Relaxed structures: TaV2MoO6

Biaxial strain was applied to TaV2MoO6 in the (0001) plane. Positive strain is tensile. The atoms and the rest of the lattice relaxed, so that the only stress is the imposed one.

TaV2MoO6 (R3), spin-polarized, relaxed in r2SCAN (VASP):
{"group": "R3", "cell": {"a": 4.98, "c": 14.948}, "sites": [["Mo", "3a", 0, 0, 0.1599], ["O", "9b", 0.0006, 0.6712, 0.2527], ["O", "9b", 0.0258, 0.3446, 0.4143], ["Ta", "3a", 0, 0, 0.842], ["V", "3a", 0, 0, 0.3384], ["V", "3a", 0, 0, 0.6585]]}

TaV2MoO6 (R3), spin-polarized, relaxed in PBEsol (GPAW) (doubtful):
{"group": "R3", "cell": {"a": 4.823, "c": 15.281}, "sites": [["Mo", "3a", 0, 0, 0.8386], ["O", "9b", 0.0003, 0.6604, 0.0792], ["O", "9b", 0.0031, 0.3458, 0.9209], ["Ta", "3a", 0, 0, 0.16], ["V", "3a", 0, 0, 0.3379], ["V", "3a", 0, 0, 0.6633]]}

TaV2MoO6 (R3), -1.6% biaxial strain in the (0001) plane, spin-polarized, relaxed in r2SCAN (VASP) (doubtful):
{"group": "R3", "cell": {"a": 4.901, "c": 15.234}, "sites": [["Mo", "3a", 0, 0, 0.8398], ["O", "9b", 0.0058, 0.6699, 0.4137], ["O", "9b", 0.0099, 0.3563, 0.9194], ["Ta", "3a", 0, 0, 0.1587], ["V", "3a", 0, 0, 0.3397], ["V", "3a", 0, 0, 0.6623]]}

TaV2MoO6 (R3), -1.6% biaxial strain in the (0001) plane, spin-polarized, relaxed in PBEsol (GPAW):
{"group": "R3", "cell": {"a": 4.746, "c": 15.524}, "sites": [["Mo", "3a", 0, 0, 0.8383], ["O", "9b", 0.0027, 0.3438, 0.9213], ["O", "9b", 0.0067, 0.6731, 0.4121], ["Ta", "3a", 0, 0, 0.1606], ["V", "3a", 0, 0, 0.3373], ["V", "3a", 0, 0, 0.6635]]}

TaV2MoO6 (R3), -0.8% biaxial strain in the (0001) plane, spin-polarized, relaxed in r2SCAN (VASP) (doubtful):
{"group": "R3", "cell": {"a": 4.941, "c": 15.105}, "sites": [["Mo", "3a", 0, 0, 0.1599], ["O", "9b", 0.002, 0.6717, 0.2525], ["O", "9b", 0.0247, 0.3443, 0.4144], ["Ta", "3a", 0, 0, 0.8417], ["V", "3a", 0, 0, 0.3378], ["V", "3a", 0, 0, 0.6598]]}

TaV2MoO6 (R3), -0.8% biaxial strain in the (0001) plane, spin-polarized, relaxed in PBEsol (GPAW):
{"group": "R3", "cell": {"a": 4.785, "c": 15.404}, "sites": [["Mo", "3a", 0, 0, 0.8385], ["O", "9b", 0, 0.6602, 0.079], ["O", "9b", 0.0029, 0.3448, 0.9211], ["Ta", "3a", 0, 0, 0.1603], ["V", "3a", 0, 0, 0.3376], ["V", "3a", 0, 0, 0.6634]]}

TaV2MoO6 (R3), +0.8% biaxial strain in the (0001) plane, spin-polarized, relaxed in r2SCAN (VASP):
{"group": "R3", "cell": {"a": 5.021, "c": 14.811}, "sites": [["Mo", "3a", 0, 0, 0.1597], ["O", "9b", 0.0045, 0.6671, 0.9192], ["O", "9b", 0.0274, 0.3458, 0.4147], ["Ta", "3a", 0, 0, 0.8424], ["V", "3a", 0, 0, 0.3386], ["V", "3a", 0, 0, 0.6578]]}

TaV2MoO6 (R3), +0.8% biaxial strain in the (0001) plane, spin-polarized, relaxed in PBEsol (GPAW) (doubtful):
{"group": "R3", "cell": {"a": 4.862, "c": 15.154}, "sites": [["Mo", "3a", 0, 0, 0.1612], ["O", "9b", 0.0065, 0.6727, 0.254], ["O", "9b", 0.0135, 0.3366, 0.4127], ["Ta", "3a", 0, 0, 0.8403], ["V", "3a", 0, 0, 0.3368], ["V", "3a", 0, 0, 0.6617]]}

TaV2MoO6 (R3), +1.6% biaxial strain in the (0001) plane, spin-polarized, relaxed in r2SCAN (VASP):
{"group": "R3", "cell": {"a": 5.061, "c": 14.673}, "sites": [["Mo", "3a", 0, 0, 0.1594], ["O", "9b", 0.005, 0.668, 0.919], ["O", "9b", 0.0287, 0.3468, 0.4149], ["Ta", "3a", 0, 0, 0.8429], ["V", "3a", 0, 0, 0.3388], ["V", "3a", 0, 0, 0.6571]]}

TaV2MoO6 (R3), +1.6% biaxial strain in the (0001) plane, spin-polarized, relaxed in PBEsol (GPAW) (doubtful):
{"group": "R3", "cell": {"a": 4.9, "c": 15.023}, "sites": [["Mo", "3a", 0, 0, 0.839], ["O", "9b", 0.0007, 0.661, 0.0795], ["O", "9b", 0.0035, 0.3478, 0.9204], ["Ta", "3a", 0, 0, 0.1594], ["V", "3a", 0, 0, 0.3387], ["V", "3a", 0, 0, 0.663]]}

TaV2MoO6 (R3), +1.6% biaxial strain in the (0001) plane, other dimensions held, spin-polarized, relaxed in PBEsol (GPAW) (doubtful):
{"group": "R3", "cell": {"a": 4.9, "c": 15.278}, "sites": [["Mo", "3a", 0, 0, 0.8389], ["O", "9b", 0.0053, 0.3491, 0.9204], ["O", "9b", 0.0071, 0.6727, 0.4129], ["Ta", "3a", 0, 0, 0.1596], ["V", "3a", 0, 0, 0.3385], ["V", "3a", 0, 0, 0.663]]}
